Sr2YAgS4 (P2/m)

Sr2YAgS4 was derived from Sr2YAgSe4 (P2/m) by replacing Se by S.

How was it computed?
Our DFT code relaxed the cell in r2SCAN, with our DFT code's soft PAW datasets, plane waves to 500 eV, Gaussian smearing of 0.02 eV. That geometry also served for the hybrid HSE06 (VASP). A copy was also relaxed with PBEsol (our DFT code).

Computing times, on virtual CPUs of a shared AMD EPYC server
Method | k-points | One run
r2SCAN (our DFT code) | 4×6×4 | 60 s on 1 CPU
PBEsol (our DFT code) | 4×6×4 | 38 s on 1 CPU
r2SCAN+SOC (our DFT code) | 4×6×4 | 58 s on 2 CPUs
DD-RSH-CAM (VASP) | 2×4×2 | not given
HSE06 (VASP) | 2×4×2 | not given
One run is the wall time to compute the 8-atom cell from scratch, at fixed geometry with those k-points, plus any analysis of its bands, orbitals and charges, which differs between methods. One run of DD-RSH-CAM (VASP) leaves out the run for its permittivity. Semilocal runs correct the energies, forces and stresses of HSE06 (VASP) for a coarse k-mesh, and a single run's time leaves them out.

The formation energy's elemental references include the S8 molecule. The HSE06 k-mesh is coarse, which can put its gap about 0.05 eV off.

Where are the atoms?
{"space_group": "P2/m (No. 10)", "abc_angstrom": [7.058, 4.12, 7.121], "angles": [90, 109.74, 90], "sites": [["S", "2m", 0.2318, 0, 0.7333], ["S", "2n", 0.2301, 0.5, 0.2541], ["Sr", "1e", 0.5, 0.5, 0], ["Sr", "1g", 0.5, 0, 0.5], ["Y", "1f", 0, 0.5, 0.5], ["Ag", "1a", 0, 0, 0]]}

Sr has 6 S at 2.91 to 3.04 Å; Y has 6 S at 2.76 to 2.80 Å; Ag has 6 S at 2.86 to 2.90 Å.

What does the calculation predict?
Property | r2SCAN | HSE06 | PBEsol
Band gap (eV) | 1.25 | 1.90 | 0.63
Formation energy (eV/atom) | −1.973 | n/a | −1.724
Volume per atom (Å³) | 24.36 | n/a | 23.37
Bulk modulus (GPa) | n/a | n/a | 64
Harmonic-mean electron mass (m_e) | 0.496 | 0.473 | 0.463
Harmonic-mean hole mass (m_e) | 0.63 | 0.58 | 0.54

In r2SCAN the gap is indirect; the valence edge is mainly S p and Ag d; the conduction edge is mainly Y d and Sr d. The hybrid DD-RSH-CAM in the program VASP disagrees on the band gap, giving 2.49 eV.

What is known of its stability?
At 0 K, r2SCAN finds a vibration that is very soft or unstable.